Tetragonal Hf8B3C5 from first principles

Hf8B3C5 was modelled from HfC (Fm-3m) by replacing 37.5% of the C by B in an ordered pattern.

How was it computed?
r2SCAN: meta-GGA DFT (VASP), gave the structure
PBEsol: plane-wave DFT (VASP), relaxed for itself
MACE-MPA-0: machine-learned potential, relaxed for itself

Computing times, on virtual CPUs of a shared AMD EPYC server
Method | k-points | One run
r2SCAN (VASP) | 6×6×6 | not given
r2SCAN (GPAW) | 6×6×6 | 9.3 min on 8 CPUs
PBEsol (VASP) | 6×6×6 | not given
v2-sregTM (VASP) | 6×6×6 | not given
MACE-MPA-0 | n/a | 1 s on 1 CPU
One run is the wall time to compute the 16-atom cell from scratch, at fixed geometry with those k-points, plus any analysis of its bands, orbitals and charges, which differs between methods.

The formation energy's elemental references include diamond-cubic C. The density of states is a broadened average over interpolated bands, and can be 20% or more from the value at the Fermi level itself.

What does the calculation predict?
Method | Formation energy (eV/atom) | Volume per atom (Å³) | Bulk modulus (GPa) | Density of states within 0.4 eV of E_F (states/eV per atom)
r2SCAN | −0.891 | 12.96 | n/a | 0.31
PBEsol | −0.791 | 12.71 | n/a | 0.32
MACE-MPA-0 | −0.759 | 13.25 | 226 | n/a

It has no band gap in r2SCAN.

What is known of its stability?
At 0 K, MACE-MPA-0 finds no imaginary vibration at the zone centre. Its r2SCAN energy of mixing from HfC and HfB in the Fm-3m structure is +25 meV/atom.

Where are the atoms?
The crystal is tetragonal (I4/mmm). Its primitive cell in extended XYZ format, in Å:
16
Lattice="0 4.6976 4.6976 4.6983 0 4.6976 4.6983 4.6976 0" pbc="T T T"
B 2.349 2.349 2.349
B 7.047 4.698 4.698
B 7.047 7.046 7.046
C 4.698 4.698 2.349
C 4.698 2.349 4.698
C 2.349 4.698 4.698
C 4.698 7.046 4.698
C 4.698 4.698 7.046
Hf 0.027 4.698 4.698
Hf 2.349 7.009 4.698
Hf 2.349 4.698 7.009
Hf 4.698 2.349 2.349
Hf 0 2.349 2.349
Hf 2.349 4.698 2.387
Hf 2.349 2.387 4.698
Hf 4.671 4.698 4.698